Relaxed structures: ZnSe

Films of ZnSe with (110) faces were cut to different thicknesses. Each has the bulk's composition, and bare surfaces. The in-plane lattice was held at the bulk's, and all atoms relaxed.

The (110) surface of ZnSe (F-43m), 6.0 Å film, relaxed in PBE (SIESTA):
6
Lattice="5.7876 0 0 0 4.0925 0 0 0 16.9871" pbc="T T F"
Se 4.347 0 6.29
Zn 5.559 2.046 6.875
Zn 3.145 0 8.494
Se 1.639 2.046 8.494
Zn 5.559 2.046 10.112
Se 4.347 0 10.697

The (110) surface of ZnSe (F-43m), 8.0 Å film, relaxed in PBE (SIESTA):
8
Lattice="5.7876 0 0 0 4.0925 0 0 0 18.9806" pbc="T T F"
Se 4.369 0 6.219
Zn 5.495 2.046 6.977
Zn 3.026 0 8.286
Se 1.578 2.046 8.566
Se 4.472 0 10.415
Zn 0.133 2.046 10.694
Zn 2.601 0 12.003
Se 1.476 2.046 12.762

The (110) surface of ZnSe (F-43m), 10.0 Å film, relaxed in PBE (SIESTA):
10
Lattice="5.7876 0 0 0 4.0925 0 0 0 20.9741" pbc="T T F"
Se 4.308 0 6.222
Zn 5.471 2.046 6.892
Zn 3.031 0 8.352
Se 1.57 2.046 8.459
Se 4.418 0 10.487
Zn 0.103 2.046 10.487
Se 1.57 2.046 12.515
Zn 3.031 0 12.622
Zn 5.471 2.046 14.082
Se 4.308 0 14.752

The (110) surface of ZnSe (F-43m), 12.0 Å film, relaxed in PBE (SIESTA):
12
Lattice="5.7876 0 0 0 4.0925 0 0 0 22.9676" pbc="T T F"
Se 4.311 0 6.184
Zn 5.455 2.046 6.899
Zn 2.992 0 8.279
Se 1.546 2.046 8.477
Se 4.418 0 10.398
Zn 0.088 2.046 10.536
Zn 2.982 0 12.431
Se 1.525 2.046 12.57
Se 4.44 0 14.491
Zn 0.098 2.046 14.689
Zn 2.561 0 16.068
Se 1.417 2.046 16.784
